Relaxed structures: BaF2

Hydrostatic pressure was applied to BaF2. The atoms and the lattice relaxed at each pressure.

BaF2 (Fm-3m), at 4 GPa, relaxed in LDA (ABINIT):
{"group": "Fm-3m", "cell": {"a": 5.961}, "sites": [["Ba", "4a", 0, 0, 0], ["F", "8c", 0.25, 0.25, 0.25]]}

BaF2 (Fm-3m), at 4 GPa, relaxed in PBEsol+D3 (SIESTA):
{"group": "Fm-3m", "cell": {"a": 6.013}, "sites": [["Ba", "4a", 0, 0, 0], ["F", "8c", 0.25, 0.25, 0.25]]}

BaF2 (Fm-3m), at 8 GPa, relaxed in LDA (ABINIT):
{"group": "Fm-3m", "cell": {"a": 5.88}, "sites": [["Ba", "4a", 0, 0, 0], ["F", "8c", 0.25, 0.25, 0.25]]}

BaF2 (Fm-3m), at 8 GPa, relaxed in PBEsol+D3 (SIESTA):
{"group": "Fm-3m", "cell": {"a": 5.93}, "sites": [["Ba", "4a", 0, 0, 0], ["F", "8c", 0.25, 0.25, 0.25]]}

BaF2 (Fm-3m), at 12 GPa, relaxed in PBEsol (VASP):
{"group": "Fm-3m", "cell": {"a": 5.856}, "sites": [["Ba", "4a", 0, 0, 0], ["F", "8c", 0.25, 0.25, 0.25]]}

BaF2 (Fm-3m), at 12 GPa, relaxed in LDA (ABINIT):
{"group": "Fm-3m", "cell": {"a": 5.813}, "sites": [["Ba", "4a", 0, 0, 0], ["F", "8c", 0.25, 0.25, 0.25]]}

BaF2 (Fm-3m), at 12 GPa, relaxed in PBEsol+D3 (SIESTA):
{"group": "Fm-3m", "cell": {"a": 5.858}, "sites": [["Ba", "4a", 0, 0, 0], ["F", "8c", 0.25, 0.25, 0.25]]}
